Relaxed structures: PrOCl

Biaxial strain was applied to PrOCl in the (001) plane. Positive strain is tensile. The atoms and the rest of the lattice relaxed, so that the only stress is the imposed one.

PrOCl (P4/nmm), -3% biaxial strain in the (001) plane, spin-polarized, relaxed in LDA (VASP):
{"group": "P4/nmm", "origin": 2, "cell": {"a": 3.799, "c": 6.921}, "sites": [["Cl", "2c", 0.25, 0.25, 0.6306], ["O", "2a", 0.25, 0.75, 0], ["Pr", "2c", 0.25, 0.25, 0.1797]]}

PrOCl (P4/nmm), -1.5% biaxial strain in the (001) plane, spin-polarized, relaxed in LDA (VASP):
{"group": "P4/nmm", "origin": 2, "cell": {"a": 3.858, "c": 6.793}, "sites": [["Cl", "2c", 0.25, 0.25, 0.6301], ["O", "2a", 0.25, 0.75, 0], ["Pr", "2c", 0.25, 0.25, 0.1793]]}

PrOCl (P4/nmm), +1.5% biaxial strain in the (001) plane, spin-polarized, relaxed in LDA (VASP):
{"group": "P4/nmm", "origin": 2, "cell": {"a": 3.976, "c": 6.574}, "sites": [["Cl", "2c", 0.25, 0.25, 0.6304], ["O", "2a", 0.25, 0.75, 0], ["Pr", "2c", 0.25, 0.25, 0.1767]]}

PrOCl (P4/nmm), +3% biaxial strain in the (001) plane, spin-polarized, relaxed in LDA (VASP):
{"group": "P4/nmm", "origin": 2, "cell": {"a": 4.034, "c": 6.47}, "sites": [["Cl", "2c", 0.25, 0.25, 0.6309], ["O", "2a", 0.25, 0.75, 0], ["Pr", "2c", 0.25, 0.25, 0.1744]]}

PrOCl (P4/nmm), +3% biaxial strain in the (001) plane, other dimensions held, spin-polarized, relaxed in LDA (VASP):
{"group": "P4/nmm", "origin": 2, "cell": {"a": 4.034, "c": 6.682}, "sites": [["Cl", "2c", 0.25, 0.25, 0.6317], ["O", "2a", 0.25, 0.75, 0], ["Pr", "2c", 0.25, 0.25, 0.172]]}
